Computed properties of Mn2PtIn (F-43m)

This crystal was built from Mn2CoAl (F-43m) by replacing Al by In, then replacing Co by Pt.

PBEsol: plane-wave DFT (Quantum ESPRESSO), gave the structure
MACE-MPA-0: machine-learned potential, relaxed for itself
LDA: plane-wave DFT (VASP), at the PBEsol geometry

Computing times, on virtual CPUs of a shared AMD EPYC server
Method | k-points | One run
PBEsol (Quantum ESPRESSO) | 11×11×11 | 81 s on 8 CPUs
LDA (VASP) | 11×11×11 | not given
MACE-MPA-0 | n/a | under 1 s on 1 CPU
PBEsol+DMFT (w2dynamics) | 16×16×16 | not given
One run is the wall time to compute the 4-atom cell from scratch, at fixed geometry with those k-points, plus any analysis of its bands, orbitals and charges, which differs between methods. DMFT's k-points and times are for primitive cells, which can have fewer atoms, and one run covers its bands and all the iterations of its loop.

A machine-learned potential finds that this structure, once disturbed, distorts and gains at least 38 meV per atom. The formation energy's elemental references include antiferromagnetic fcc Mn. Bulk Mn2PtIn was computed with one antiparallel order, which can lower its symmetry. At its relaxed geometry under PBEsol, the parallel order ends about 195 meV per magnetic atom higher, and no other order was tried.

data_Mn2PtIn
_symmetry_space_group_name_H-M 'F-43m'
_symmetry_Int_Tables_number 216
_cell_length_a 6.258
_cell_length_b 6.258
_cell_length_c 6.258
_cell_angle_alpha 90
_cell_angle_beta 90
_cell_angle_gamma 90
loop_
_atom_site_label
_atom_site_fract_x
_atom_site_fract_y
_atom_site_fract_z
In1 0.25 0.25 0.75
Mn1 0 0 0
Mn2 0.25 0.25 0.25
Pt1 0 0 0.5

Property | Method and value
Formation energy (eV/atom) | PBEsol gives −0.102, MACE-MPA-0 gives −0.104
Spin moment per atom (μB) | PBEsol gives 0.09, LDA gives 0.12
Volume per atom (Å³) | PBEsol gives 15.32, MACE-MPA-0 gives 15.99
Bulk modulus (GPa) | MACE-MPA-0 gives 129

It has no band gap in PBEsol, and the states at the Fermi level are mainly Mn d. Dynamical mean-field theory (PBEsol+DMFT in w2dynamics; U = 6 eV and J = 0.76 eV on Mn d) describes the paramagnet at 600 K. Such results depend on U and J. The paramagnet is a bad metal, in which d electrons of Mn scatter too strongly to form quasiparticles, so it has no mass enhancement. It has unscreened d moments of up to 3.7 μB.

A sample of this composition has been made, with a cell that fits I-4m2 (quoted by Meshcheriakova et al., 2014).

At 0 K, MACE-MPA-0 finds no imaginary vibration in a supercell of 32 atoms.